Crystal record: VReMoO8 (P3m1)

VReMoO8 was derived from WMo2O8 (P-3m1) by replacing W by Cr, then replacing Cr by V, then replacing 50% of the Mo by Re in an ordered pattern.

We optimised the atoms and lattice with plane-wave r2SCAN+rVV10 in VASP, keeping the symmetry. We then ran PBEsol+SOC (VASP) on the result. For comparison we relaxed it with rev-vdW-DF2 (VASP).

Computing times, on virtual CPUs of a shared AMD EPYC server
Method | k-points | One run
r2SCAN+rVV10 (VASP) | 6×6×5 | not given
rev-vdW-DF2 (VASP) | 6×6×5 | not given
PBEsol+SOC (VASP) | 6×6×5 | not given
r2SCAN (VASP) | 6×6×5 | not given
PBEsol+DMFT (w2dynamics) | 8×8×6 | 15 min on 8 CPUs
One run is the wall time to compute the 11-atom cell from scratch, at fixed geometry with those k-points, plus any analysis of its bands, orbitals and charges, which differs between methods. DMFT's k-points and times are for primitive cells, which can have fewer atoms, and one run covers its bands and all the iterations of its loop.

r2SCAN+rVV10 tends to overstate a metal's moments. r2SCAN+rVV10 often misses the gap of magnetic compounds like this one. The density of states is a broadened average over interpolated bands, and can be 20% or more from the value at the Fermi level itself. The spins were started parallel, and another order may lie lower.

data_VReMoO8
_symmetry_space_group_name_H-M 'P3m1'
_symmetry_Int_Tables_number 156
_cell_length_a 5.663
_cell_length_b 5.663
_cell_length_c 5.8
_cell_angle_alpha 90
_cell_angle_beta 90
_cell_angle_gamma 120
loop_
_atom_site_label
_atom_site_fract_x
_atom_site_fract_y
_atom_site_fract_z
O1 0.3333 0.6667 0.5886
O2 0.6667 0.3333 0.4112
O3 0.1648 0.3296 0.1919
O4 0.324 0.162 0.812
Re1 0.3333 0.6667 0.2916
Mo1 0.6667 0.3333 0.7083
V1 0 0 0.9888

Method | Formation energy (eV/atom) | Spin moment per atom (μB) | Volume per atom (Å³) | Density of states within 0.4 eV of E_F (states/eV per atom)
r2SCAN+rVV10 | −2.057 | 0.18 | 14.64 | 0.22
rev-vdW-DF2 | −1.995 | 0.18 | 15.12 | 0.31
PBEsol+SOC | n/a | 0.18 | n/a | 0.30

It has no band gap in r2SCAN+rVV10, and the states at the Fermi level are mainly V d. VdW-DF2 in the program VASP disagrees on the volume per atom, giving 16.19 Å³. The hybrid HSE06 in the program VASP has no result, as it failed a test of convergence. Dynamical mean-field theory (PBEsol+DMFT in w2dynamics; U = 5.8 eV and J = 0.64 eV on V d; a static U of 8 eV on O p) describes the paramagnet at 600 K. Such results depend on U and J, and a gap is typically 0.6 eV off. The paramagnet is an insulator, whose states are 74% V d just below the gap and 67% just above. It has a gap of about 0.4 eV and unscreened d moments of up to 1.8 μB.

Its r2SCAN+rVV10 energy of mixing from VMo2O8 and VRe2O8 in the P-3m1 structure is −9 meV/atom.